Relaxed structures: C8H12N4

A uniaxial stress strained C8H12N4 along [001]. Positive strain is tensile. The atoms and the rest of the lattice relaxed, so that the only stress is the imposed one.

C8H12N4 (P-1), relaxed in HSE06+D3 (VASP):
{"group": "P-1", "cell": {"a": 5.303, "b": 6.084, "c": 7.513, "alpha": 79.38, "beta": 83.25, "gamma": 72.47}, "sites": [["C", "2i", 0.0696, 0.2737, 0.8616], ["C", "2i", 0.1196, 0.6534, 0.291], ["C", "2i", 0.2249, 0.855, 0.3104], ["C", "2i", 0.3429, 0.4518, 0.2528], ["H", "2i", 0.0398, 0.7596, 0.0091], ["H", "2i", 0.0576, 0.0029, 0.3382], ["H", "2i", 0.1631, 0.4088, 0.8666], ["H", "2i", 0.2213, 0.1139, 0.8373], ["H", "2i", 0.3299, 0.9066, 0.1838], ["H", "2i", 0.3588, 0.8081, 0.4195], ["N", "2i", 0.0363, 0.3992, 0.5392], ["N", "2i", 0.4769, 0.6987, 0.7835]]}

C8H12N4 (P-1), relaxed in r2SCAN+D3(BJ) (our DFT code):
{"group": "P-1", "cell": {"a": 5.268, "b": 6.046, "c": 7.434, "alpha": 79.67, "beta": 83.7, "gamma": 73.19}, "sites": [["C", "2i", 0.0714, 0.2725, 0.8651], ["C", "2i", 0.1212, 0.6549, 0.2887], ["C", "2i", 0.2275, 0.859, 0.309], ["C", "2i", 0.3434, 0.4537, 0.2501], ["H", "2i", 0.0369, 0.7636, 0.0047], ["H", "2i", 0.0596, 0.0054, 0.3377], ["H", "2i", 0.1652, 0.4092, 0.8709], ["H", "2i", 0.2225, 0.114, 0.8381], ["H", "2i", 0.331, 0.9118, 0.181], ["H", "2i", 0.3628, 0.8129, 0.419], ["N", "2i", 0.0361, 0.3986, 0.5392], ["N", "2i", 0.4781, 0.6988, 0.7843]]}

C8H12N4 (P-1), -2.4% uniaxial strain along [001], relaxed in HSE06+D3 (VASP):
{"group": "P-1", "cell": {"a": 5.341, "b": 6.117, "c": 7.313, "alpha": 80.27, "beta": 83.47, "gamma": 72.65}, "sites": [["C", "2i", 0.0685, 0.2728, 0.8643], ["C", "2i", 0.1233, 0.6527, 0.2898], ["C", "2i", 0.2325, 0.8509, 0.3102], ["C", "2i", 0.3419, 0.451, 0.2482], ["H", "2i", 0.0373, 0.76, 0.0024], ["H", "2i", 0.069, 0.9995, 0.3397], ["H", "2i", 0.1642, 0.4054, 0.8697], ["H", "2i", 0.2163, 0.1138, 0.8355], ["H", "2i", 0.3365, 0.8995, 0.1802], ["H", "2i", 0.3659, 0.8041, 0.4217], ["N", "2i", 0.0305, 0.3985, 0.5361], ["N", "2i", 0.4807, 0.7003, 0.7886]]}

C8H12N4 (P-1), -2.4% uniaxial strain along [001], relaxed in rVV10 (our DFT code):
{"group": "P-1", "cell": {"a": 5.26, "b": 6.05, "c": 7.272, "alpha": 80.7, "beta": 84.52, "gamma": 73.43}, "sites": [["C", "2i", 0.0699, 0.2693, 0.8695], ["C", "2i", 0.1267, 0.6571, 0.288], ["C", "2i", 0.2364, 0.8609, 0.3118], ["C", "2i", 0.3485, 0.4549, 0.2476], ["H", "2i", 0.038, 0.763, 0.9968], ["H", "2i", 0.0695, 0.0095, 0.3411], ["H", "2i", 0.1683, 0.4049, 0.8752], ["H", "2i", 0.2191, 0.1082, 0.842], ["H", "2i", 0.3419, 0.9119, 0.1818], ["H", "2i", 0.3724, 0.8149, 0.4258], ["N", "2i", 0.0313, 0.3963, 0.5361], ["N", "2i", 0.4706, 0.6983, 0.7865]]}

C8H12N4 (P-1), -2.4% uniaxial strain along [001], relaxed in r2SCAN+D3(BJ) (our DFT code):
{"group": "P-1", "cell": {"a": 5.297, "b": 6.075, "c": 7.243, "alpha": 80.49, "beta": 84.03, "gamma": 73.51}, "sites": [["C", "2i", 0.071, 0.2709, 0.868], ["C", "2i", 0.1238, 0.6548, 0.2874], ["C", "2i", 0.2345, 0.8554, 0.3093], ["C", "2i", 0.3414, 0.4542, 0.2453], ["H", "2i", 0.0344, 0.763, 0.9979], ["H", "2i", 0.0705, 0.0025, 0.3392], ["H", "2i", 0.1687, 0.4046, 0.8734], ["H", "2i", 0.2176, 0.1125, 0.8384], ["H", "2i", 0.3384, 0.9051, 0.1785], ["H", "2i", 0.3687, 0.8095, 0.4222], ["N", "2i", 0.0308, 0.3979, 0.5362], ["N", "2i", 0.4816, 0.6974, 0.79]]}

C8H12N4 (P-1), -1.2% uniaxial strain along [001], relaxed in HSE06+D3 (VASP):
{"group": "P-1", "cell": {"a": 5.33, "b": 6.106, "c": 7.403, "alpha": 79.92, "beta": 83.33, "gamma": 72.54}, "sites": [["C", "2i", 0.0695, 0.2732, 0.8628], ["C", "2i", 0.1212, 0.6526, 0.2903], ["C", "2i", 0.2294, 0.8517, 0.3102], ["C", "2i", 0.3413, 0.4509, 0.2498], ["H", "2i", 0.0375, 0.7603, 0.0057], ["H", "2i", 0.0648, 0.0007, 0.3385], ["H", "2i", 0.1642, 0.4067, 0.8684], ["H", "2i", 0.219, 0.1141, 0.8356], ["H", "2i", 0.3349, 0.9004, 0.182], ["H", "2i", 0.3623, 0.8048, 0.4209], ["N", "2i", 0.0333, 0.3989, 0.5376], ["N", "2i", 0.4805, 0.7, 0.7874]]}

C8H12N4 (P-1), -1.2% uniaxial strain along [001], relaxed in rVV10 (our DFT code):
{"group": "P-1", "cell": {"a": 5.242, "b": 6.049, "c": 7.362, "alpha": 80.28, "beta": 84.22, "gamma": 73.22}, "sites": [["C", "2i", 0.0698, 0.2698, 0.8686], ["C", "2i", 0.1255, 0.6567, 0.2881], ["C", "2i", 0.2336, 0.8612, 0.3117], ["C", "2i", 0.3497, 0.4542, 0.2491], ["H", "2i", 0.0397, 0.7641, 0.9996], ["H", "2i", 0.0647, 0.0089, 0.3416], ["H", "2i", 0.1663, 0.4063, 0.875], ["H", "2i", 0.2216, 0.1093, 0.8418], ["H", "2i", 0.3384, 0.9145, 0.1828], ["H", "2i", 0.3709, 0.814, 0.4238], ["N", "2i", 0.0347, 0.397, 0.5381], ["N", "2i", 0.469, 0.6998, 0.7847]]}

C8H12N4 (P-1), -1.2% uniaxial strain along [001], relaxed in r2SCAN+D3(BJ) (our DFT code):
{"group": "P-1", "cell": {"a": 5.287, "b": 6.067, "c": 7.332, "alpha": 80.16, "beta": 83.78, "gamma": 73.35}, "sites": [["C", "2i", 0.0716, 0.2716, 0.8663], ["C", "2i", 0.1226, 0.6543, 0.2878], ["C", "2i", 0.2322, 0.8558, 0.3089], ["C", "2i", 0.3416, 0.4532, 0.2467], ["H", "2i", 0.0347, 0.7644, 0.0014], ["H", "2i", 0.0671, 0.0027, 0.339], ["H", "2i", 0.1672, 0.4065, 0.8725], ["H", "2i", 0.2203, 0.1137, 0.8368], ["H", "2i", 0.3354, 0.9069, 0.1791], ["H", "2i", 0.3676, 0.8091, 0.4198], ["N", "2i", 0.0331, 0.3983, 0.5375], ["N", "2i", 0.4814, 0.6991, 0.7885]]}

C8H12N4 (P-1), +1.2% uniaxial strain along [001], relaxed in HSE06+D3 (VASP):
{"group": "P-1", "cell": {"a": 5.304, "b": 6.077, "c": 7.584, "alpha": 79.04, "beta": 82.72, "gamma": 72.23}, "sites": [["C", "2i", 0.0678, 0.2754, 0.8602], ["C", "2i", 0.1202, 0.6529, 0.2913], ["C", "2i", 0.2235, 0.856, 0.3089], ["C", "2i", 0.3449, 0.4507, 0.2541], ["H", "2i", 0.0425, 0.7585, 0.0113], ["H", "2i", 0.0546, 0.0035, 0.337], ["H", "2i", 0.1595, 0.4118, 0.8642], ["H", "2i", 0.2212, 0.1155, 0.8362], ["H", "2i", 0.3282, 0.9083, 0.1825], ["H", "2i", 0.3578, 0.8096, 0.4163], ["N", "2i", 0.0372, 0.3993, 0.5399], ["N", "2i", 0.4741, 0.7004, 0.7817]]}

C8H12N4 (P-1), +1.2% uniaxial strain along [001], relaxed in rVV10 (our DFT code):
{"group": "P-1", "cell": {"a": 5.223, "b": 6.018, "c": 7.54, "alpha": 79.44, "beta": 83.84, "gamma": 72.82}, "sites": [["C", "2i", 0.0698, 0.2716, 0.8657], ["C", "2i", 0.1232, 0.657, 0.2894], ["C", "2i", 0.2268, 0.8651, 0.3106], ["C", "2i", 0.3519, 0.4537, 0.2536], ["H", "2i", 0.0424, 0.7615, 0.0055], ["H", "2i", 0.0543, 0.0127, 0.3385], ["H", "2i", 0.164, 0.4106, 0.8701], ["H", "2i", 0.2247, 0.1096, 0.8428], ["H", "2i", 0.3319, 0.9203, 0.1841], ["H", "2i", 0.3642, 0.8183, 0.4203], ["N", "2i", 0.0388, 0.3973, 0.5403], ["N", "2i", 0.4638, 0.7001, 0.7796]]}

C8H12N4 (P-1), +1.2% uniaxial strain along [001], relaxed in r2SCAN+D3(BJ) (our DFT code):
{"group": "P-1", "cell": {"a": 5.268, "b": 6.04, "c": 7.51, "alpha": 79.22, "beta": 83.24, "gamma": 72.95}, "sites": [["C", "2i", 0.0704, 0.2736, 0.8641], ["C", "2i", 0.1205, 0.6544, 0.2886], ["C", "2i", 0.2248, 0.8598, 0.3076], ["C", "2i", 0.3444, 0.4529, 0.2513], ["H", "2i", 0.0392, 0.7619, 0.0066], ["H", "2i", 0.0553, 0.0061, 0.3357], ["H", "2i", 0.1634, 0.411, 0.8686], ["H", "2i", 0.2227, 0.1145, 0.8387], ["H", "2i", 0.329, 0.9133, 0.1805], ["H", "2i", 0.3592, 0.814, 0.4167], ["N", "2i", 0.0381, 0.3991, 0.5405], ["N", "2i", 0.4759, 0.6999, 0.7823]]}

C8H12N4 (P-1), +2.4% uniaxial strain along [001], relaxed in HSE06+D3 (VASP):
{"group": "P-1", "cell": {"a": 5.294, "b": 6.055, "c": 7.674, "alpha": 78.63, "beta": 82.59, "gamma": 72.0}, "sites": [["C", "2i", 0.0678, 0.276, 0.859], ["C", "2i", 0.1184, 0.6533, 0.2919], ["C", "2i", 0.219, 0.8584, 0.3091], ["C", "2i", 0.3461, 0.4507, 0.2566], ["H", "2i", 0.0441, 0.7577, 0.0143], ["H", "2i", 0.0482, 0.0062, 0.336], ["H", "2i", 0.1578, 0.414, 0.8627], ["H", "2i", 0.2234, 0.1154, 0.8371], ["H", "2i", 0.3242, 0.912, 0.1843], ["H", "2i", 0.3527, 0.8121, 0.4159], ["N", "2i", 0.0402, 0.3998, 0.5413], ["N", "2i", 0.471, 0.7004, 0.7785]]}

C8H12N4 (P-1), +2.4% uniaxial strain along [001], relaxed in rVV10 (our DFT code):
{"group": "P-1", "cell": {"a": 5.215, "b": 5.993, "c": 7.63, "alpha": 78.98, "beta": 83.5, "gamma": 72.78}, "sites": [["C", "2i", 0.0664, 0.2728, 0.8647], ["C", "2i", 0.1232, 0.6578, 0.2901], ["C", "2i", 0.2226, 0.869, 0.311], ["C", "2i", 0.3548, 0.4548, 0.2566], ["H", "2i", 0.0474, 0.0158, 0.3377], ["H", "2i", 0.0481, 0.7625, 0.0085], ["H", "2i", 0.1567, 0.4146, 0.8697], ["H", "2i", 0.2248, 0.1115, 0.8432], ["H", "2i", 0.329, 0.9262, 0.1862], ["H", "2i", 0.3583, 0.8232, 0.4203], ["N", "2i", 0.0415, 0.398, 0.5419], ["N", "2i", 0.4596, 0.699, 0.7755]]}

C8H12N4 (P-1), +2.4% uniaxial strain along [001], relaxed in r2SCAN+D3(BJ) (our DFT code):
{"group": "P-1", "cell": {"a": 5.265, "b": 6.015, "c": 7.599, "alpha": 78.87, "beta": 83.01, "gamma": 72.81}, "sites": [["C", "2i", 0.0695, 0.2742, 0.8621], ["C", "2i", 0.1198, 0.6552, 0.2897], ["C", "2i", 0.2214, 0.8629, 0.308], ["C", "2i", 0.3461, 0.4534, 0.2538], ["H", "2i", 0.0412, 0.7628, 0.0102], ["H", "2i", 0.0503, 0.0091, 0.3355], ["H", "2i", 0.1595, 0.4139, 0.8667], ["H", "2i", 0.2243, 0.1153, 0.8376], ["H", "2i", 0.3256, 0.9178, 0.1821], ["H", "2i", 0.3557, 0.8173, 0.4158], ["N", "2i", 0.0398, 0.3992, 0.5412], ["N", "2i", 0.4728, 0.6993, 0.7795]]}

C8H12N4 (P-1), +2.4% uniaxial strain along [001], other dimensions held, relaxed in HSE06+D3 (VASP):
{"group": "P-1", "cell": {"a": 5.318, "b": 6.098, "c": 7.673, "alpha": 79.21, "beta": 82.95, "gamma": 72.43}, "sites": [["C", "2i", 0.0678, 0.2779, 0.8574], ["C", "2i", 0.1189, 0.6508, 0.293], ["C", "2i", 0.2222, 0.8532, 0.311], ["C", "2i", 0.3428, 0.4496, 0.2562], ["H", "2i", 0.0426, 0.7564, 0.0162], ["H", "2i", 0.0543, 0.0002, 0.3384], ["H", "2i", 0.1588, 0.414, 0.8628], ["H", "2i", 0.221, 0.1191, 0.8339], ["H", "2i", 0.3265, 0.9053, 0.1864], ["H", "2i", 0.3558, 0.8073, 0.4174], ["N", "2i", 0.0384, 0.4007, 0.5406], ["N", "2i", 0.4773, 0.7004, 0.7799]]}

C8H12N4 (P-1), +2.4% uniaxial strain along [001], other dimensions held, relaxed in rVV10 (our DFT code):
{"group": "P-1", "cell": {"a": 5.223, "b": 6.04, "c": 7.63, "alpha": 79.65, "beta": 84.14, "gamma": 72.9}, "sites": [["C", "2i", 0.0699, 0.2734, 0.8633], ["C", "2i", 0.1217, 0.6552, 0.2913], ["C", "2i", 0.2245, 0.8627, 0.3137], ["C", "2i", 0.3505, 0.4531, 0.2561], ["H", "2i", 0.0432, 0.7612, 0.0105], ["H", "2i", 0.0515, 0.0092, 0.3414], ["H", "2i", 0.1625, 0.4122, 0.8701], ["H", "2i", 0.2258, 0.1127, 0.8406], ["H", "2i", 0.3293, 0.9186, 0.1895], ["H", "2i", 0.3617, 0.8162, 0.4226], ["N", "2i", 0.041, 0.3989, 0.5413], ["N", "2i", 0.4658, 0.6996, 0.7776]]}

C8H12N4 (P-1), +2.4% uniaxial strain along [001], other dimensions held, relaxed in r2SCAN+D3(BJ) (our DFT code):
{"group": "P-1", "cell": {"a": 5.283, "b": 6.063, "c": 7.599, "alpha": 79.46, "beta": 83.27, "gamma": 73.05}, "sites": [["C", "2i", 0.0698, 0.2758, 0.8604], ["C", "2i", 0.12, 0.6529, 0.2908], ["C", "2i", 0.224, 0.8576, 0.3101], ["C", "2i", 0.3433, 0.4525, 0.2533], ["H", "2i", 0.0398, 0.761, 0.0123], ["H", "2i", 0.0552, 0.0031, 0.3385], ["H", "2i", 0.1611, 0.4133, 0.8664], ["H", "2i", 0.2227, 0.1183, 0.8345], ["H", "2i", 0.3274, 0.9111, 0.1844], ["H", "2i", 0.3586, 0.8121, 0.4174], ["N", "2i", 0.0385, 0.4, 0.5403], ["N", "2i", 0.4778, 0.6992, 0.781]]}
